Monoclinic Si4SeS3 from first principles

This crystal was built from SiTe (Cm) by replacing Te by S, then replacing 25% of the S by Se in an ordered pattern.

Method
Our DFT code relaxed the cell in r2SCAN+rVV10, with our DFT code's soft PAW datasets, plane waves to 500 eV, Gaussian smearing of 0.02 eV. That geometry also served for the hybrid HSE06 (our DFT code) and the hybrid HISS (our DFT code). A copy was also relaxed with rVV10 (our DFT code).

Computing times, on virtual CPUs of a shared AMD EPYC server
Method | k-points | One run
r2SCAN+rVV10 (our DFT code) | 6×5×5 | 89 s on 1 CPU
r2SCAN+rVV10 (VASP) | 6×5×5 | not given
rVV10 (our DFT code) | 6×5×5 | 52 s on 1 CPU
HSE06 (our DFT code) | 3×3×3 | 55 s on 1 CPU
HISS (our DFT code) | 3×3×3 | 59 s on 1 CPU
One run is the wall time to compute the 8-atom cell from scratch, at fixed geometry with those k-points, plus any analysis of its bands, orbitals and charges, which differs between methods.

The formation energy's elemental references include the S8 molecule. HISS is a doubly range-separated hybrid on PBE, with exact exchange only at middle range.

Structure
The crystal is monoclinic (C2). Its primitive cell in extended XYZ format, in Å:
8
Lattice="4.6152 0 -0.0314 -0.5581 -6.0139 -3.531 -0.5581 6.0139 -3.531" pbc="T T T"
Si 4.588 0.017 -0.177
Si 1.742 0.029 -3.68
Si 3.769 0.029 -4.899
Si 2.039 0.017 -1.34
Se 0.448 -1.781 -4.274
S 2.756 4.385 -4.29
S 0.448 1.656 -4.274
S 2.756 -4.352 -4.29

Properties
Property | r2SCAN+rVV10 | HSE06 | rVV10 | HISS
Band gap (eV) | 0.18 | 0.78 | 0.00 | 1.15
Formation energy (eV/atom) | −0.439 | n/a | −0.392 | n/a
Volume per atom (Å³) | 24.53 | n/a | 24.54 | n/a

LDA in the program VASP disagrees on the volume per atom, giving 22.71 Å³.

Stability
At 0 K, rVV10 finds almost no stiffness against one strain.